Relaxed structures: GaAl4P2As3

In GaAl4P2As3, every P atom was replaced by N or Sb. Each began in the structure of GaAl4P2As3, and the atoms and the lattice relaxed within its symmetry.

GaAl4P2As3 (I-4m2), relaxed in PBEsol (VASP):
{"group": "I-4m2", "cell": {"a": 3.955, "c": 27.934}, "sites": [["Al", "4e", 0, 0, 0.0954], ["Al", "4e", 0, 0, 0.3016], ["As", "2d", 0, 0.5, 0.75], ["As", "4f", 0, 0.5, 0.1469], ["Ga", "2b", 0, 0, 0.5], ["P", "4f", 0, 0.5, 0.5477]]}

GaAl4P2As3 (I-4m2), relaxed in SG4 (VASP):
{"group": "I-4m2", "cell": {"a": 3.946, "c": 27.867}, "sites": [["Al", "4e", 0, 0, 0.0952], ["Al", "4e", 0, 0, 0.3017], ["As", "2d", 0, 0.5, 0.75], ["As", "4f", 0, 0.5, 0.1468], ["Ga", "2b", 0, 0, 0.5], ["P", "4f", 0, 0.5, 0.5476]]}

GaAl4P2As3 (I-4m2), relaxed in r2SCAN+D3(BJ) (VASP):
{"group": "I-4m2", "cell": {"a": 3.937, "c": 27.815}, "sites": [["Al", "4e", 0, 0, 0.0957], ["Al", "4e", 0, 0, 0.3015], ["As", "2d", 0, 0.5, 0.75], ["As", "4f", 0, 0.5, 0.1471], ["Ga", "2b", 0, 0, 0.5], ["P", "4f", 0, 0.5, 0.548]]}

GaAl4P2As3 (I-4m2), relaxed in PBEsol+D3(BJ) (SIESTA):
{"group": "I-4m2", "cell": {"a": 3.944, "c": 27.862}, "sites": [["Al", "4e", 0, 0, 0.0953], ["Al", "4e", 0, 0, 0.3017], ["As", "2d", 0, 0.5, 0.75], ["As", "4f", 0, 0.5, 0.1468], ["Ga", "2b", 0, 0, 0.5], ["P", "4f", 0, 0.5, 0.5478]]}

GaAl4N2As3 (I-4m2), relaxed in PBEsol (VASP):
{"group": "I-4m2", "cell": {"a": 3.703, "c": 25.029}, "sites": [["Al", "4e", 0, 0, 0.0683], ["Al", "4e", 0, 0, 0.3108], ["As", "2d", 0, 0.5, 0.75], ["As", "4f", 0, 0.5, 0.1288], ["Ga", "2b", 0, 0, 0.5], ["N", "4f", 0, 0.5, 0.5341]]}

GaAl4N2As3 (I-4m2), relaxed in r2SCAN (VASP):
{"group": "I-4m2", "cell": {"a": 3.695, "c": 25.14}, "sites": [["Al", "4e", 0, 0, 0.0697], ["Al", "4e", 0, 0, 0.3104], ["As", "2d", 0, 0.5, 0.75], ["As", "4f", 0, 0.5, 0.1297], ["Ga", "2b", 0, 0, 0.5], ["N", "4f", 0, 0.5, 0.5352]]}

GaAl4N2As3 (I-4m2), relaxed in SG4 (VASP):
{"group": "I-4m2", "cell": {"a": 3.701, "c": 24.868}, "sites": [["Al", "4e", 0, 0, 0.0674], ["Al", "4e", 0, 0, 0.3111], ["As", "2d", 0, 0.5, 0.75], ["As", "4f", 0, 0.5, 0.1283], ["Ga", "2b", 0, 0, 0.5], ["N", "4f", 0, 0.5, 0.5336]]}

GaAl4N2As3 (I-4m2), relaxed in r2SCAN+D3(BJ) (VASP):
{"group": "I-4m2", "cell": {"a": 3.682, "c": 25.003}, "sites": [["Al", "4e", 0, 0, 0.0695], ["Al", "4e", 0, 0, 0.3104], ["As", "2d", 0, 0.5, 0.75], ["As", "4f", 0, 0.5, 0.1296], ["Ga", "2b", 0, 0, 0.5], ["N", "4f", 0, 0.5, 0.535]]}

GaAl4N2As3 (I-4m2), relaxed in PBEsol+D3(BJ) (SIESTA):
{"group": "I-4m2", "cell": {"a": 3.698, "c": 24.91}, "sites": [["Al", "4e", 0, 0, 0.0683], ["Al", "4e", 0, 0, 0.3109], ["As", "2d", 0, 0.5, 0.75], ["As", "4f", 0, 0.5, 0.1287], ["Ga", "2b", 0, 0, 0.5], ["N", "4f", 0, 0.5, 0.5343]]}

GaAl4Sb2As3 (I-4m2), relaxed in PBEsol (VASP):
{"group": "I-4m2", "cell": {"a": 4.159, "c": 29.163}, "sites": [["Al", "4e", 0, 0, 0.1091], ["Al", "4e", 0, 0, 0.2968], ["As", "2d", 0, 0.5, 0.75], ["As", "4f", 0, 0.5, 0.1562], ["Ga", "2b", 0, 0, 0.5], ["Sb", "4f", 0, 0.5, 0.5539]]}

GaAl4Sb2As3 (I-4m2), relaxed in r2SCAN (VASP):
{"group": "I-4m2", "cell": {"a": 4.159, "c": 29.226}, "sites": [["Al", "4e", 0, 0, 0.1092], ["Al", "4e", 0, 0, 0.2968], ["As", "2d", 0, 0.5, 0.75], ["As", "4f", 0, 0.5, 0.1563], ["Ga", "2b", 0, 0, 0.5], ["Sb", "4f", 0, 0.5, 0.5541]]}

GaAl4Sb2As3 (I-4m2), relaxed in SG4 (VASP):
{"group": "I-4m2", "cell": {"a": 4.15, "c": 29.062}, "sites": [["Al", "4e", 0, 0, 0.1093], ["Al", "4e", 0, 0, 0.2968], ["As", "2d", 0, 0.5, 0.75], ["As", "4f", 0, 0.5, 0.1564], ["Ga", "2b", 0, 0, 0.5], ["Sb", "4f", 0, 0.5, 0.5541]]}

GaAl4Sb2As3 (I-4m2), relaxed in r2SCAN+D3(BJ) (VASP):
{"group": "I-4m2", "cell": {"a": 4.14, "c": 29.083}, "sites": [["Al", "4e", 0, 0, 0.1093], ["Al", "4e", 0, 0, 0.2968], ["As", "2d", 0, 0.5, 0.75], ["As", "4f", 0, 0.5, 0.1564], ["Ga", "2b", 0, 0, 0.5], ["Sb", "4f", 0, 0.5, 0.5542]]}

GaAl4Sb2As3 (I-4m2), relaxed in PBEsol+D3(BJ) (SIESTA):
{"group": "I-4m2", "cell": {"a": 4.144, "c": 29.02}, "sites": [["Al", "4e", 0, 0, 0.109], ["Al", "4e", 0, 0, 0.2968], ["As", "2d", 0, 0.5, 0.75], ["As", "4f", 0, 0.5, 0.1562], ["Ga", "2b", 0, 0, 0.5], ["Sb", "4f", 0, 0.5, 0.5541]]}
